Relaxed structures: PdNiZn5

In PdNiZn5, one Ni atom in 4 was replaced by Al, Fe or Pt. All runs used one cell of 28 atoms, in which the atoms and the lattice relaxed.

PdNiZn5 (P4/mmm), relaxed in HSE06:
{"group": "P4/mmm", "cell": {"a": 4.064, "c": 6.202}, "sites": [["Ni", "1a", 0, 0, 0], ["Pd", "1d", 0.5, 0.5, 0.5], ["Zn", "1b", 0, 0, 0.5], ["Zn", "4i", 0, 0.5, 0.2148]]}

Al substituting for Ni in PdNiZn5 (P4/mmm), 1 in 4, relaxed in PBEsol:
{"group": "I4/mmm", "cell": {"a": 8.218, "c": 11.847}, "sites": [["Al", "2a", 0, 0, 0], ["Ni", "2b", 0, 0, 0.5], ["Ni", "4c", 0, 0.5, 0], ["Pd", "8f", 0.25, 0.25, 0.25], ["Zn", "4d", 0, 0.5, 0.25], ["Zn", "4e", 0, 0, 0.2494], ["Zn", "16n", 0, 0.2495, 0.3911], ["Zn", "16n", 0, 0.259, 0.1128]]}

Al substituting for Ni in PdNiZn5 (P4/mmm), 1 in 4, relaxed in r2SCAN:
{"group": "I4/mmm", "cell": {"a": 8.361, "c": 11.61}, "sites": [["Al", "2a", 0, 0, 0], ["Ni", "2b", 0, 0, 0.5], ["Ni", "4c", 0, 0.5, 0], ["Pd", "8f", 0.25, 0.25, 0.25], ["Zn", "4d", 0, 0.5, 0.25], ["Zn", "4e", 0, 0, 0.25], ["Zn", "16n", 0, 0.2497, 0.3901], ["Zn", "16n", 0, 0.2588, 0.1132]]}

Al substituting for Ni in PdNiZn5 (P4/mmm), 1 in 4, relaxed in HSE06:
{"group": "I4/mmm", "cell": {"a": 8.447, "c": 11.768}, "sites": [["Al", "2a", 0, 0, 0], ["Ni", "2b", 0, 0, 0.5], ["Ni", "4c", 0, 0.5, 0], ["Pd", "8f", 0.25, 0.25, 0.25], ["Zn", "4d", 0, 0.5, 0.25], ["Zn", "4e", 0, 0, 0.2494], ["Zn", "16n", 0, 0.2496, 0.3903], ["Zn", "16n", 0, 0.2594, 0.1131]]}

Fe substituting for Ni in PdNiZn5 (P4/mmm), 1 in 4, spin-polarized, relaxed in PBEsol:
{"group": "I4/mmm", "cell": {"a": 8.105, "c": 11.969}, "sites": [["Fe", "2a", 0, 0, 0], ["Ni", "2b", 0, 0, 0.5], ["Ni", "4c", 0, 0.5, 0], ["Pd", "8f", 0.25, 0.25, 0.25], ["Zn", "4d", 0, 0.5, 0.25], ["Zn", "4e", 0, 0, 0.2472], ["Zn", "16n", 0, 0.2497, 0.3913], ["Zn", "16n", 0, 0.2513, 0.1088]]}

Fe substituting for Ni in PdNiZn5 (P4/mmm), 1 in 4, spin-polarized, relaxed in r2SCAN (doubtful):
{"group": "I4/mmm", "cell": {"a": 8.358, "c": 11.488}, "sites": [["Fe", "2a", 0, 0, 0], ["Ni", "2b", 0, 0, 0.5], ["Ni", "4c", 0, 0.5, 0], ["Pd", "8f", 0.25, 0.25, 0.25], ["Zn", "4d", 0, 0.5, 0.25], ["Zn", "4e", 0, 0, 0.2509], ["Zn", "16n", 0, 0.2504, 0.3898], ["Zn", "16n", 0, 0.2528, 0.1116]]}

Fe substituting for Ni in PdNiZn5 (P4/mmm), 1 in 4, spin-polarized, relaxed in HSE06 (doubtful):
{"group": "I4/mmm", "cell": {"a": 8.434, "c": 11.686}, "sites": [["Fe", "2a", 0, 0, 0], ["Ni", "2b", 0, 0, 0.5], ["Ni", "4c", 0, 0.5, 0], ["Pd", "8f", 0.25, 0.25, 0.25], ["Zn", "4d", 0, 0.5, 0.25], ["Zn", "4e", 0, 0, 0.2503], ["Zn", "16n", 0, 0.2503, 0.3901], ["Zn", "16n", 0, 0.2543, 0.1118]]}

Pt substituting for Ni in PdNiZn5 (P4/mmm), 1 in 4, relaxed in PBEsol:
{"group": "I4/mmm", "cell": {"a": 8.377, "c": 11.433}, "sites": [["Ni", "2b", 0, 0, 0.5], ["Ni", "4c", 0, 0.5, 0], ["Pd", "8f", 0.25, 0.25, 0.25], ["Pt", "2a", 0, 0, 0], ["Zn", "4d", 0, 0.5, 0.25], ["Zn", "4e", 0, 0, 0.251], ["Zn", "16n", 0, 0.2495, 0.3895], ["Zn", "16n", 0, 0.2582, 0.114]]}

Pt substituting for Ni in PdNiZn5 (P4/mmm), 1 in 4, relaxed in r2SCAN:
{"group": "I4/mmm", "cell": {"a": 8.46, "c": 11.353}, "sites": [["Ni", "2b", 0, 0, 0.5], ["Ni", "4c", 0, 0.5, 0], ["Pd", "8f", 0.25, 0.25, 0.25], ["Pt", "2a", 0, 0, 0], ["Zn", "4d", 0, 0.5, 0.25], ["Zn", "4e", 0, 0, 0.2519], ["Zn", "16n", 0, 0.2497, 0.3891], ["Zn", "16n", 0, 0.2581, 0.1143]]}

Pt substituting for Ni in PdNiZn5 (P4/mmm), 1 in 4, relaxed in HSE06:
{"group": "I4/mmm", "cell": {"a": 8.526, "c": 11.535}, "sites": [["Ni", "2b", 0, 0, 0.5], ["Ni", "4c", 0, 0.5, 0], ["Pd", "8f", 0.25, 0.25, 0.25], ["Pt", "2a", 0, 0, 0], ["Zn", "4d", 0, 0.5, 0.25], ["Zn", "4e", 0, 0, 0.2506], ["Zn", "16n", 0, 0.2496, 0.3893], ["Zn", "16n", 0, 0.2574, 0.1136]]}
